Magnetic moments of Sr2Co2SnO7 (P-421m)

The starting structure is that of Ca2Al2SiO7 (P-421m), with Al replaced by Co, Si replaced by Sn, and Ca replaced by Sr.

VASP relaxed the atoms and the lattice in PBE+U, with PBE PAW potentials (O, Co, Sr_sv, Sn_d), a 520 eV cutoff, Gaussian smearing of 0.05 eV, U = 3.32 eV on Co d and 3×3×4 k-points along the computed cell's own vectors. r2SCAN was run once at that geometry, with no U, from the same starting spins. The spins are collinear and spin–orbit coupling is left out, so no moment has an orbital part. An atom's moment is the part within a sphere round it, so the atoms' moments needn't add up to the cell's. In a test, such moments on V to Ni lay typically 0.2 to 0.4 μB from measured ordered moments. In a test, a search of spin orders like the one below ended with antiparallel spins for three in four known antiferromagnets, and with parallel ones for seven in eight ferromagnets.

Computing times, on virtual CPUs of a shared server
Method | k-points | Work | Runs | Total CPU time
PBE+U (VASP) | 3×3×4 | 1 cell of 24 atoms, relaxed | 20 | 12 h
r2SCAN (VASP) | 3×3×4 | 1 cell of 24 atoms, fixed geometry | 1 | 6.3 h
A total includes any relaxation, mostly from another method's geometry, and further runs for band edges, spin states, other properties or references, whose cells and meshes can differ.

The PBE+U formation energy is against the pure elements, each relaxed by the same method but with no U on Co. It includes the fitted corrections of Wang et al. (2021) that the Materials Project uses: −0.687 eV for each O and −1.638 eV for each Co. In a test on known compounds, such values lay typically 0.05 eV per atom from measured enthalpies, and over 0.18 in one case of ten. It doesn't show whether the crystal is stable against other compounds.

The crystal is tetragonal (P-421m). Its 24-atom cell in JSON:
{"lattice_angstrom": [[8.3512, 0.0, 0.0], [0.0, 8.3512, 0.0], [0.0, 0.0, 5.4606]], "species": ["O", "O", "O", "O", "O", "O", "O", "O", "O", "O", "O", "O", "O", "O", "Co", "Co", "Co", "Co", "Sr", "Sr", "Sr", "Sr", "Sn", "Sn"], "fractional": [[0.6449, 0.1449, 0.7206], [0.4141, 0.6695, 0.2163], [0.3551, 0.8551, 0.7206], [0.3305, 0.4141, 0.7837], [0.1449, 0.3551, 0.2794], [0.6695, 0.5859, 0.7837], [0.8305, 0.0859, 0.2163], [0.5, 0.0, 0.2094], [0.0, 0.5, 0.7906], [0.1695, 0.9141, 0.2163], [0.0859, 0.1695, 0.7837], [0.8551, 0.6449, 0.2794], [0.9141, 0.8305, 0.7837], [0.5859, 0.3305, 0.2163], [0.6322, 0.1322, 0.0395], [0.3678, 0.8678, 0.0395], [0.8678, 0.6322, 0.9605], [0.1322, 0.3678, 0.9605], [0.8354, 0.3354, 0.4888], [0.1646, 0.6646, 0.4888], [0.6646, 0.8354, 0.5112], [0.3354, 0.1646, 0.5112], [0.0, 0.0, 0.0], [0.5, 0.5, 0.0]]}

Spin moments in μB, in the same order of atoms:
PBE+U: 0.34 −0.10 −0.34 −0.11 −0.34 0.11 0.11 0.00 0.00 −0.11 −0.10 0.34 0.10 0.10 2.94 −2.94 2.94 −2.94 0.00 0.00 0.00 0.00 0.00 0.00
r2SCAN: 0.38 −0.11 −0.38 −0.12 −0.38 0.12 0.12 0.00 0.00 −0.12 −0.11 0.38 0.11 0.11 2.87 −2.87 2.87 −2.87 0.00 0.00 0.00 0.00 0.00 0.00

Property | Method and value
Net spin moment of the 24-atom cell | PBE+U gives 0.00 μB, r2SCAN gives 0.00 μB
Formation energy | PBE+U gives −2.158 eV/atom
Volume | PBE+U gives 15.87 Å³ per atom

In PBE+U the state given has antiparallel spins that cancel, and a gap at the computed k-points. Its spins started with sizes of 0.6 μB on Co. The crystal was first relaxed from a start with parallel spins, and two other patterns of signs were then tried at that geometry. The lower lay 83 meV per atom of Co below the first state, so it was relaxed in its turn and is the one given. The first had parallel spins, with a net moment of 16.00 μB for this cell. An order that wasn't tried may lie lower. The relaxation kept the symmetry of the atoms and their starting spins. Any distortions of under 0.02 Å were then averaged out.